Relaxed structures: Cu2VS4

In a sheet of Cu2VS4, one S atom in 16 was replaced by P, Cl or As. All runs used one cell of 28 atoms, in which the atoms and the in-plane lattice relaxed.

A sheet of Cu2VS4, spin-polarized, relaxed in r2SCAN:
28
Lattice="10.7956 0 0 0 10.7956 0 0 0 15.524" pbc="T T F"
S 4.132 1.266 6.537
S 9.53 1.266 6.537
S 1.266 4.132 6.537
S 6.664 4.132 6.537
S 4.132 6.664 6.537
S 9.53 6.664 6.537
S 1.266 9.53 6.537
S 6.664 9.53 6.537
V 0 0 7.762
Cu 2.699 0 7.762
V 5.398 0 7.762
Cu 8.097 0 7.762
Cu 0 2.699 7.762
Cu 5.398 2.699 7.762
V 0 5.398 7.762
Cu 2.699 5.398 7.762
V 5.398 5.398 7.762
Cu 8.097 5.398 7.762
Cu 0 8.097 7.762
Cu 5.398 8.097 7.762
S 1.266 1.266 8.987
S 6.664 1.266 8.987
S 4.132 4.132 8.987
S 9.53 4.132 8.987
S 1.266 6.664 8.987
S 6.664 6.664 8.987
S 4.132 9.53 8.987
S 9.53 9.53 8.987

A sheet of Cu2VS4, spin-polarized, relaxed in PBEsol:
28
Lattice="10.6495 0 0 0 10.6495 0 0 0 15.524" pbc="T T F"
S 4.069 1.256 6.525
S 9.394 1.256 6.525
S 1.256 4.069 6.525
S 6.58 4.069 6.525
S 4.069 6.58 6.525
S 9.394 6.58 6.525
S 1.256 9.394 6.525
S 6.58 9.394 6.525
V 0 0 7.762
Cu 2.662 0 7.762
V 5.325 0 7.762
Cu 7.987 0 7.762
Cu 0 2.662 7.762
Cu 5.325 2.662 7.762
V 0 5.325 7.762
Cu 2.662 5.325 7.762
V 5.325 5.325 7.762
Cu 7.987 5.325 7.762
Cu 0 7.987 7.762
Cu 5.325 7.987 7.762
S 1.256 1.256 8.999
S 6.58 1.256 8.999
S 4.069 4.069 8.999
S 9.394 4.069 8.999
S 1.256 6.58 8.999
S 6.58 6.58 8.999
S 4.069 9.394 8.999
S 9.394 9.394 8.999

P substituting for S in a sheet of Cu2VS4, 1 in 16, relaxed in r2SCAN:
28
Lattice="10.4066 0.1736 0 0.1736 10.4066 0 0 0 15.524" pbc="T T F"
S 6.681 4.2 6.076
S 4.2 6.681 6.076
S 9.221 1.485 6.527
S 1.485 9.221 6.527
S 9.454 6.394 6.576
S 6.394 9.454 6.576
S 3.887 1.636 6.843
S 1.636 3.887 6.843
V 5.158 5.158 7.272
Cu 6.118 2.571 7.418
Cu 2.571 6.118 7.418
Cu 7.747 0.255 7.731
Cu 0.255 7.747 7.731
Cu 7.851 5.212 7.782
Cu 5.212 7.851 7.782
V 10.551 10.551 7.804
Cu 10.426 2.76 7.965
P 3.461 3.461 8.043
Cu 2.76 10.426 7.965
V 5.165 0.163 8.063
V 0.163 5.165 8.063
S 9.266 9.266 8.944
S 6.091 6.091 8.967
S 1.098 1.098 9.277
S 6.476 1.398 9.263
S 9.235 4.164 9.27
S 1.398 6.476 9.263
S 4.164 9.235 9.27

P substituting for S in a sheet of Cu2VS4, 1 in 16, relaxed in PBEsol:
28
Lattice="10.2809 0.2165 0 0.2165 10.2809 0 0 0 15.524" pbc="T T F"
S 6.645 4.172 6.109
S 4.172 6.645 6.109
S 9.103 1.535 6.491
S 1.535 9.103 6.491
S 9.331 6.384 6.6
S 6.384 9.331 6.6
S 3.86 1.601 6.819
S 1.601 3.86 6.819
V 5.118 5.118 7.306
Cu 5.987 2.553 7.414
Cu 2.553 5.987 7.414
Cu 7.658 0.329 7.718
Cu 0.329 7.658 7.718
Cu 7.773 5.182 7.809
Cu 5.182 7.773 7.809
V 10.481 10.481 7.764
Cu 10.297 2.782 7.934
Cu 2.782 10.297 7.934
P 3.424 3.424 8.045
V 5.112 0.166 8.079
V 0.166 5.112 8.079
S 9.21 9.21 8.923
S 6.046 6.046 9.003
S 1.11 1.11 9.235
S 6.407 1.427 9.268
S 9.13 4.14 9.289
S 1.427 6.407 9.268
S 4.14 9.13 9.289

Cl substituting for S in a sheet of Cu2VS4, 1 in 16, spin-polarized, relaxed in r2SCAN:
28
Lattice="10.7836 -0.0287 0 -0.0287 10.7836 0 0 0 15.524" pbc="T T F"
S 4.201 1.159 6.453
S 9.523 1.245 6.528
S 1.159 4.201 6.453
S 6.616 4.18 6.525
S 4.18 6.616 6.525
S 1.245 9.523 6.528
S 9.426 6.676 6.602
S 6.676 9.426 6.602
Cu 5.549 2.569 7.576
Cu 2.569 5.549 7.576
V 0.03 0.03 7.749
Cu 2.726 -0.004 7.737
Cu -0.004 2.726 7.737
V 5.348 5.348 7.807
V 10.72 5.389 7.778
Cu 10.758 8.091 7.779
V 5.389 10.72 7.778
Cu 8.091 10.758 7.779
Cu 8.043 5.374 7.853
Cu 5.374 8.043 7.853
S 1.312 1.312 8.936
S 6.675 1.239 8.986
Cl 4.031 4.031 9.031
S 9.514 4.093 9.03
S 1.239 6.675 8.986
S 4.093 9.514 9.03
S 9.537 9.537 9.016
S 6.547 6.547 9.108

Cl substituting for S in a sheet of Cu2VS4, 1 in 16, spin-polarized, relaxed in PBEsol:
28
Lattice="10.6406 -0.023 0 -0.023 10.6406 0 0 0 15.524" pbc="T T F"
S 4.116 1.175 6.462
S 9.387 1.239 6.518
S 1.175 4.116 6.462
S 6.542 4.12 6.517
S 4.12 6.542 6.517
S 1.239 9.387 6.518
S 9.315 6.582 6.568
S 6.582 9.315 6.568
Cu 5.45 2.565 7.609
Cu 2.565 5.45 7.609
V 0.02 0.02 7.749
Cu 2.681 -0.004 7.745
Cu -0.004 2.681 7.745
V 5.286 5.286 7.807
Cu 7.949 5.311 7.84
V 10.593 5.315 7.774
Cu 5.311 7.949 7.84
Cu 10.619 7.979 7.77
V 5.315 10.593 7.774
Cu 7.979 10.619 7.77
S 6.594 1.238 8.992
S 1.288 1.288 8.96
Cl 3.982 3.982 9.041
S 9.385 4.039 9.038
S 1.238 6.594 8.992
S 4.039 9.385 9.038
S 9.393 9.393 9.014
S 6.488 6.488 9.101

As substituting for S in a sheet of Cu2VS4, 1 in 16, relaxed in r2SCAN:
28
Lattice="10.4705 0.1741 0 0.1741 10.4705 0 0 0 15.524" pbc="T T F"
S 6.737 4.22 6.115
S 4.22 6.737 6.115
S 9.276 1.475 6.525
S 1.475 9.276 6.525
S 9.492 6.458 6.58
S 6.458 9.492 6.58
S 3.921 1.581 6.81
S 1.581 3.921 6.81
V 5.241 5.241 7.282
Cu 6.048 2.592 7.406
Cu 2.592 6.048 7.406
Cu 7.804 0.243 7.735
Cu 0.243 7.804 7.735
Cu 7.917 5.261 7.796
Cu 5.261 7.917 7.796
V 10.619 10.619 7.799
Cu 10.474 2.779 7.948
Cu 2.779 10.474 7.948
V 5.206 0.149 8.042
V 0.149 5.206 8.042
As 3.489 3.489 8.177
S 6.169 6.169 8.976
S 9.34 9.34 8.959
S 1.116 1.116 9.248
S 6.513 1.406 9.229
S 1.406 6.513 9.229
S 9.303 4.196 9.262
S 4.196 9.303 9.262

As substituting for S in a sheet of Cu2VS4, 1 in 16, relaxed in PBEsol:
28
Lattice="10.3288 0.2349 0 0.2349 10.3288 0 0 0 15.524" pbc="T T F"
S 6.696 4.194 6.129
S 4.194 6.696 6.129
S 9.137 1.539 6.49
S 1.539 9.137 6.49
S 9.364 6.459 6.61
S 6.459 9.364 6.61
S 3.891 1.558 6.785
S 1.558 3.891 6.785
V 5.195 5.195 7.302
Cu 5.968 2.574 7.403
Cu 2.574 5.968 7.403
Cu 7.701 0.33 7.73
Cu 0.33 7.701 7.73
Cu 7.832 5.231 7.816
Cu 5.231 7.832 7.816
V 10.549 10.549 7.762
Cu 10.335 2.815 7.91
Cu 2.815 10.335 7.91
V 5.142 0.164 8.061
V 0.164 5.142 8.061
As 3.455 3.455 8.18
S 9.289 9.289 8.948
S 6.11 6.11 9.007
S 1.127 1.127 9.209
S 6.427 1.441 9.252
S 9.19 4.177 9.28
S 1.441 6.427 9.252
S 4.177 9.19 9.28
